Relaxed structures: Zr2IClBr4

The Cl and I atoms of Zr2IClBr4 were arranged in different patterns on the sites that they share. All patterns used one cell of 24 atoms with 6 of these sites, and the atoms and the lattice relaxed.

Zr2IClBr4 (Cm), relaxed in HSE06+D3 (VASP):
{"group": "Cm", "cell": {"a": 7.239, "b": 12.031, "c": 6.287, "beta": 90.03}, "sites": [["Br", "4b", 0.1632, 0.156, 0.2501], ["Br", "4b", 0.3617, 0.3422, 0.7499], ["Cl", "2a", 0.2771, 0, 0.7501], ["I", "2a", 0.1674, 0.5, 0.2498], ["Zr", "2a", 0.0028, 0, 0.4883], ["Zr", "2a", 0.0028, 0, 0.0117]]}

Zr2IClBr4 (started in Cm), relaxed in rev-vdW-DF2 (VASP) (doubtful: it relaxed to a cell whose proportions differ from the given one's by over 8%):
{"group": "Amm2", "cell": {"a": 6.199, "b": 11.621, "c": 6.965}, "sites": [["Br", "4d", 0, 0.1618, 0.1681], ["Br", "4e", 0.5, 0.1689, 0.854], ["Cl", "2b", 0.5, 0, 0.2976], ["I", "2a", 0, 0, 0.6538], ["Zr", "4c", 0.2519, 0, 0.0021]]}

Zr2IClBr4 (Cm), relaxed in r2SCAN+D3(BJ) (VASP):
{"group": "Cm", "cell": {"a": 7.033, "b": 11.685, "c": 6.251, "beta": 90.01}, "sites": [["Br", "4b", 0.1683, 0.1613, 0.25], ["Br", "4b", 0.3573, 0.3351, 0.75], ["Cl", "2a", 0.2887, 0, 0.7501], ["I", "2a", 0.1558, 0.5, 0.2499], ["Zr", "2a", 0.0021, 0, 0.0086], ["Zr", "2a", 0.0022, 0, 0.4914]]}

Zr2IClBr4 (Cm), Cm order with 67% unlike pairs, relaxed in rev-vdW-DF2 (VASP) (doubtful: it relaxed to a cell whose proportions differ from the given one's by over 8%):
{"group": "Cm", "cell": {"a": 14.341, "b": 11.651, "c": 9.238, "beta": 102.08}, "sites": [["Br", "4b", 0.0324, 0.3338, 0.3137], ["Br", "4b", 0.1382, 0.1646, 0.024], ["Br", "4b", 0.1985, 0.1669, 0.6476], ["Br", "4b", 0.3017, 0.3376, 0.3607], ["Br", "4b", 0.3676, 0.3357, 0.9765], ["Br", "4b", 0.4686, 0.1636, 0.6921], ["Cl", "2a", 0.18, 0.5, 0.6157], ["Cl", "2a", 0.3465, 0, 0.9476], ["Cl", "2a", 0.4886, 0.5, 0.7208], ["I", "2a", 0.0304, 0, 0.3213], ["I", "2a", 0.1349, 0.5, 0.0144], ["I", "2a", 0.3039, 0, 0.3477], ["Zr", "2a", 0.0009, 0.5, 0.5007], ["Zr", "2a", 0.0027, 0, 0.0021], ["Zr", "2a", 0.1654, 0.5, 0.3338], ["Zr", "2a", 0.1674, 0, 0.8338], ["Zr", "2a", 0.3321, 0, 0.6663], ["Zr", "2a", 0.3332, 0.5, 0.1663]]}

Zr2IClBr4 (Cm), Cm order with 67% unlike pairs, relaxed in r2SCAN+D3(BJ) (VASP):
{"group": "Cm", "cell": {"a": 14.504, "b": 11.717, "c": 9.304, "beta": 102.02}, "sites": [["Br", "4b", 0.0338, 0.3375, 0.3159], ["Br", "4b", 0.1386, 0.1644, 0.0241], ["Br", "4b", 0.1991, 0.1626, 0.6488], ["Br", "4b", 0.301, 0.3381, 0.3611], ["Br", "4b", 0.3708, 0.3392, 0.9818], ["Br", "4b", 0.4676, 0.163, 0.6917], ["Cl", "2a", 0.1756, 0.5, 0.6095], ["Cl", "2a", 0.3432, 0, 0.9408], ["Cl", "2a", 0.4892, 0.5, 0.7217], ["I", "2a", 0.028, 0, 0.3178], ["I", "2a", 0.1367, 0.5, 0.0146], ["I", "2a", 0.3045, 0, 0.3472], ["Zr", "2a", 0.0075, 0, 0.9989], ["Zr", "2a", 0.1638, 0, 0.8375], ["Zr", "2a", 0.1685, 0.5, 0.3298], ["Zr", "2a", 0.3295, 0.5, 0.1708], ["Zr", "2a", 0.3349, 0, 0.6614], ["Zr", "2a", 0.4966, 0, 0.5034]]}

Zr2IClBr4 (Cm), Cm order with 33% unlike pairs, relaxed in HSE06+D3 (VASP):
{"group": "Cm", "cell": {"a": 14.542, "b": 12.037, "c": 9.608, "beta": 101.13}, "sites": [["Br", "4b", 0.0348, 0.3449, 0.3161], ["Br", "4b", 0.1348, 0.1587, 0.0153], ["Br", "4b", 0.2039, 0.1572, 0.654], ["Br", "4b", 0.2996, 0.3405, 0.3566], ["Br", "4b", 0.367, 0.3455, 0.9914], ["Br", "4b", 0.4717, 0.1557, 0.6898], ["Cl", "2a", 0.1563, 0.5, 0.0639], ["Cl", "2a", 0.1745, 0.5, 0.5986], ["Cl", "2a", 0.3407, 0, 0.9315], ["I", "2a", 0.0273, 0, 0.3041], ["I", "2a", 0.3063, 0, 0.3595], ["I", "2a", 0.4701, 0.5, 0.6932], ["Zr", "2a", 0.0047, 0, 0.9955], ["Zr", "2a", 0.1624, 0, 0.8349], ["Zr", "2a", 0.171, 0.5, 0.3299], ["Zr", "2a", 0.3278, 0.5, 0.177], ["Zr", "2a", 0.3388, 0, 0.6624], ["Zr", "2a", 0.4966, 0, 0.503]]}

Zr2IClBr4 (Cm), Cm order with 33% unlike pairs, relaxed in rev-vdW-DF2 (VASP) (doubtful: it relaxed to a cell whose proportions differ from the given one's by over 8%):
{"group": "Cm", "cell": {"a": 14.208, "b": 11.651, "c": 9.344, "beta": 102.72}, "sites": [["Br", "4b", 0.0308, 0.3349, 0.3113], ["Br", "4b", 0.1361, 0.1639, 0.0207], ["Br", "4b", 0.2028, 0.1675, 0.6512], ["Br", "4b", 0.3003, 0.3347, 0.3548], ["Br", "4b", 0.3601, 0.3361, 0.9776], ["Br", "4b", 0.4773, 0.1601, 0.6992], ["Cl", "2a", 0.1486, 0.5, 0.0534], ["Cl", "2a", 0.1851, 0.5, 0.6108], ["Cl", "2a", 0.3494, 0, 0.9502], ["I", "2a", 0.0314, 0, 0.3146], ["I", "2a", 0.3032, 0, 0.3546], ["I", "2a", 0.466, 0.5, 0.6838], ["Zr", "2a", 0.0031, 0.5, 0.5021], ["Zr", "2a", 0.1654, 0.5, 0.3317], ["Zr", "2a", 0.168, 0, 0.8328], ["Zr", "2a", 0.3304, 0.5, 0.1661], ["Zr", "2a", 0.3364, 0, 0.6715], ["Zr", "2a", 0.4981, 0.5, 0.9988]]}

Zr2IClBr4 (Cm), Cm order with 33% unlike pairs, relaxed in r2SCAN+D3(BJ) (VASP):
{"group": "Cm", "cell": {"a": 14.349, "b": 11.711, "c": 9.427, "beta": 102.7}, "sites": [["Br", "4b", 0.0325, 0.3387, 0.3133], ["Br", "4b", 0.136, 0.164, 0.0196], ["Br", "4b", 0.2034, 0.1635, 0.6528], ["Br", "4b", 0.3006, 0.335, 0.3565], ["Br", "4b", 0.3628, 0.3395, 0.9834], ["Br", "4b", 0.4762, 0.16, 0.6974], ["Cl", "2a", 0.1498, 0.5, 0.0548], ["Cl", "2a", 0.1811, 0.5, 0.6057], ["Cl", "2a", 0.3457, 0, 0.9424], ["I", "2a", 0.0298, 0, 0.3101], ["I", "2a", 0.3036, 0, 0.3543], ["I", "2a", 0.4661, 0.5, 0.6849], ["Zr", "2a", 0.0024, 0, 0.9948], ["Zr", "2a", 0.1638, 0, 0.8358], ["Zr", "2a", 0.1694, 0.5, 0.3292], ["Zr", "2a", 0.3269, 0.5, 0.1718], ["Zr", "2a", 0.3393, 0, 0.6662], ["Zr", "2a", 0.499, 0, 0.5043]]}
